Relaxed structures: W4Mo3

Biaxial strain was applied to W4Mo3 in the (001) plane. Positive strain is tensile. Indices refer to the conventional cell of the ordered crystal (Fmm2). On the cubic axes of the simpler crystal in which Mo and W aren't told apart, (001) is of the type {110}. The atoms and the rest of the lattice relaxed, so that the only stress is the imposed one.

W4Mo3 (Fmm2), -0.5% biaxial strain in the (001) plane, relaxed in PBEsol (VASP):
{"group": "Fmm2", "cell": {"a": 3.129, "b": 4.429, "c": 31.281}, "sites": [["Mo", "4a", 0, 0, 0.1428], ["Mo", "4a", 0, 0, 0.2854], ["Mo", "4a", 0, 0, 0.5718], ["W", "4a", 0, 0, 0.0005], ["W", "4a", 0, 0, 0.4286], ["W", "4a", 0, 0, 0.714], ["W", "4a", 0, 0, 0.8568]]}

W4Mo3 (Fmm2), -1% biaxial strain in the (001) plane, relaxed in PBEsol (VASP):
{"group": "Fmm2", "cell": {"a": 3.114, "b": 4.406, "c": 31.421}, "sites": [["Mo", "4a", 0, 0, 0.1428], ["Mo", "4a", 0, 0, 0.2855], ["Mo", "4a", 0, 0, 0.5718], ["W", "4a", 0, 0, 0.0005], ["W", "4a", 0, 0, 0.4286], ["W", "4a", 0, 0, 0.714], ["W", "4a", 0, 0, 0.8568]]}

W4Mo3 (Fmm2), -1.5% biaxial strain in the (001) plane, relaxed in PBEsol (VASP):
{"group": "Fmm2", "cell": {"a": 3.098, "b": 4.384, "c": 31.56}, "sites": [["Mo", "4a", 0, 0, 0.1428], ["Mo", "4a", 0, 0, 0.2855], ["Mo", "4a", 0, 0, 0.5717], ["W", "4a", 0, 0, 0.0005], ["W", "4a", 0, 0, 0.4286], ["W", "4a", 0, 0, 0.7141], ["W", "4a", 0, 0, 0.8568]]}

W4Mo3 (Fmm2), -1.5% biaxial strain in the (001) plane, other dimensions held, relaxed in PBEsol (VASP):
{"group": "Fmm2", "cell": {"a": 3.098, "b": 4.384, "c": 31.142}, "sites": [["Mo", "4a", 0, 0, 0.1427], ["Mo", "4a", 0, 0, 0.2854], ["Mo", "4a", 0, 0, 0.5719], ["W", "4a", 0, 0, 0.0006], ["W", "4a", 0, 0, 0.4286], ["W", "4a", 0, 0, 0.714], ["W", "4a", 0, 0, 0.8568]]}
